Relaxed structures: LaRu4B4

In LaRu4B4, one La atom in 4 was replaced by Ca or Ce. All runs used one cell of 36 atoms, in which the atoms and the lattice relaxed.

LaRu4B4 (P42/n), relaxed in r2SCAN (our DFT code):
{"group": "P4_2/n", "origin": 2, "cell": {"a": 7.562, "c": 3.99}, "sites": [["B", "8g", 0.0377, 0.9158, 0.3583], ["La", "2a", 0.25, 0.25, 0.25], ["Ru", "8g", 0.1064, 0.6426, 0.3579]]}

LaRu4B4 (P42/n), relaxed in PBEsol (our DFT code):
{"group": "P4_2/n", "origin": 2, "cell": {"a": 7.499, "c": 3.986}, "sites": [["B", "8g", 0.039, 0.9161, 0.3586], ["La", "2a", 0.25, 0.25, 0.25], ["Ru", "8g", 0.1078, 0.6413, 0.3584]]}

LaRu4B4 (P42/n), relaxed in vdW-DF2 (VASP):
{"group": "P4_2/n", "origin": 2, "cell": {"a": 7.791, "c": 4.031}, "sites": [["B", "8g", 0.032, 0.9173, 0.3609], ["La", "2a", 0.25, 0.25, 0.25], ["Ru", "8g", 0.0998, 0.646, 0.36]]}

LaRu4B4 (P42/n), relaxed in HSE06 (our DFT code):
{"group": "P4_2/n", "origin": 2, "cell": {"a": 7.511, "c": 3.98}, "sites": [["B", "8g", 0.0407, 0.9156, 0.358], ["La", "2a", 0.25, 0.25, 0.25], ["Ru", "8g", 0.1077, 0.6423, 0.3575]]}

Ca substituting for La in LaRu4B4 (P42/n), 1 in 4, relaxed in r2SCAN (our DFT code):
{"group": "I-4", "cell": {"a": 10.648, "c": 7.995}, "sites": [["B", "8g", 0.0596, 0.2227, 0.8043], ["B", "8g", 0.0615, 0.2294, 0.3061], ["B", "8g", 0.0619, 0.7255, 0.4464], ["B", "8g", 0.0623, 0.7327, 0.9456], ["Ca", "2a", 0, 0, 0], ["La", "2b", 0, 0, 0.5], ["La", "2c", 0, 0.5, 0.25], ["La", "2d", 0, 0.5, 0.75], ["Ru", "8g", 0.1233, 0.7687, 0.1964], ["Ru", "8g", 0.124, 0.2656, 0.0545], ["Ru", "8g", 0.1245, 0.7682, 0.6945], ["Ru", "8g", 0.1246, 0.2687, 0.5549]]}

Ca substituting for La in LaRu4B4 (P42/n), 1 in 4, relaxed in PBEsol (our DFT code):
{"group": "I-4", "cell": {"a": 10.56, "c": 7.994}, "sites": [["B", "8g", 0.0605, 0.2245, 0.8045], ["B", "8g", 0.0623, 0.7263, 0.446], ["B", "8g", 0.0624, 0.2304, 0.3062], ["B", "8g", 0.0629, 0.7337, 0.9453], ["Ca", "2a", 0, 0, 0], ["La", "2b", 0, 0, 0.5], ["La", "2c", 0, 0.5, 0.25], ["La", "2d", 0, 0.5, 0.75], ["Ru", "8g", 0.1234, 0.7671, 0.1962], ["Ru", "8g", 0.124, 0.2643, 0.0549], ["Ru", "8g", 0.1247, 0.2673, 0.5552], ["Ru", "8g", 0.1247, 0.7664, 0.694]]}

Ca substituting for La in LaRu4B4 (P42/n), 1 in 4, relaxed in vdW-DF2 (VASP):
{"group": "I-4", "cell": {"a": 10.978, "c": 8.066}, "sites": [["B", "8g", 0.0557, 0.2193, 0.8058], ["B", "8g", 0.0573, 0.2266, 0.3073], ["B", "8g", 0.0581, 0.7293, 0.9446], ["B", "8g", 0.0582, 0.7233, 0.4455], ["Ca", "2a", 0, 0, 0], ["La", "2b", 0, 0, 0.5], ["La", "2c", 0, 0.5, 0.25], ["La", "2d", 0, 0.5, 0.75], ["Ru", "8g", 0.1214, 0.7744, 0.195], ["Ru", "8g", 0.1224, 0.2711, 0.0554], ["Ru", "8g", 0.1227, 0.7737, 0.6939], ["Ru", "8g", 0.123, 0.2736, 0.5558]]}

Ca substituting for La in LaRu4B4 (P42/n), 1 in 4, relaxed in HSE06 (our DFT code):
{"group": "I-4", "cell": {"a": 10.579, "c": 7.975}, "sites": [["B", "8g", 0.0614, 0.2248, 0.8042], ["B", "8g", 0.0632, 0.2307, 0.3061], ["B", "8g", 0.0635, 0.727, 0.4464], ["B", "8g", 0.0637, 0.7338, 0.9455], ["Ca", "2a", 0, 0, 0], ["La", "2b", 0, 0, 0.5], ["La", "2c", 0, 0.5, 0.25], ["La", "2d", 0, 0.5, 0.75], ["Ru", "8g", 0.1237, 0.768, 0.1965], ["Ru", "8g", 0.1244, 0.265, 0.0546], ["Ru", "8g", 0.125, 0.7671, 0.6945], ["Ru", "8g", 0.1254, 0.2679, 0.5547]]}

Ce substituting for La in LaRu4B4 (P42/n), 1 in 4, relaxed in r2SCAN (our DFT code):
{"group": "I-4", "cell": {"a": 10.657, "c": 7.989}, "sites": [["B", "8g", 0.0598, 0.2242, 0.8039], ["B", "8g", 0.0612, 0.2271, 0.3048], ["B", "8g", 0.0615, 0.7261, 0.4458], ["B", "8g", 0.0621, 0.7293, 0.9457], ["Ce", "2a", 0, 0, 0], ["La", "2b", 0, 0, 0.5], ["La", "2c", 0, 0.5, 0.25], ["La", "2d", 0, 0.5, 0.75], ["Ru", "8g", 0.1238, 0.7688, 0.1964], ["Ru", "8g", 0.1242, 0.265, 0.0534], ["Ru", "8g", 0.1242, 0.2681, 0.5542], ["Ru", "8g", 0.1248, 0.768, 0.6952]]}

Ce substituting for La in LaRu4B4 (P42/n), 1 in 4, relaxed in PBEsol (our DFT code):
{"group": "I-4", "cell": {"a": 10.569, "c": 7.983}, "sites": [["B", "8g", 0.0604, 0.2249, 0.804], ["B", "8g", 0.0618, 0.228, 0.305], ["B", "8g", 0.0619, 0.7268, 0.4456], ["B", "8g", 0.0626, 0.7302, 0.9453], ["Ce", "2a", 0, 0, 0], ["La", "2b", 0, 0, 0.5], ["La", "2c", 0, 0.5, 0.25], ["La", "2d", 0, 0.5, 0.75], ["Ru", "8g", 0.1239, 0.7672, 0.1962], ["Ru", "8g", 0.1242, 0.2636, 0.0537], ["Ru", "8g", 0.1243, 0.2669, 0.5545], ["Ru", "8g", 0.1248, 0.7667, 0.6949]]}

Ce substituting for La in LaRu4B4 (P42/n), 1 in 4, relaxed in vdW-DF2 (VASP):
{"group": "I-4", "cell": {"a": 10.983, "c": 8.073}, "sites": [["B", "8g", 0.0567, 0.2229, 0.8056], ["B", "8g", 0.0577, 0.225, 0.3062], ["B", "8g", 0.0581, 0.7245, 0.4443], ["B", "8g", 0.0583, 0.7263, 0.9444], ["Ce", "2a", 0, 0, 0], ["La", "2b", 0, 0, 0.5], ["La", "2c", 0, 0.5, 0.25], ["La", "2d", 0, 0.5, 0.75], ["Ru", "8g", 0.1224, 0.7737, 0.1946], ["Ru", "8g", 0.1226, 0.2727, 0.5554], ["Ru", "8g", 0.123, 0.2706, 0.0548], ["Ru", "8g", 0.1233, 0.7729, 0.6946]]}

Ce substituting for La in LaRu4B4 (P42/n), 1 in 4, relaxed in HSE06 (our DFT code):
{"group": "I-4", "cell": {"a": 10.579, "c": 7.971}, "sites": [["B", "8g", 0.061, 0.2248, 0.8037], ["B", "8g", 0.0629, 0.7271, 0.4459], ["B", "8g", 0.0629, 0.2287, 0.305], ["B", "8g", 0.0641, 0.7316, 0.9458], ["Ce", "2a", 0, 0, 0], ["La", "2b", 0, 0, 0.5], ["La", "2c", 0, 0.5, 0.25], ["La", "2d", 0, 0.5, 0.75], ["Ru", "8g", 0.1241, 0.7682, 0.1969], ["Ru", "8g", 0.1246, 0.2635, 0.0532], ["Ru", "8g", 0.1248, 0.2674, 0.5542], ["Ru", "8g", 0.1253, 0.7671, 0.695]]}
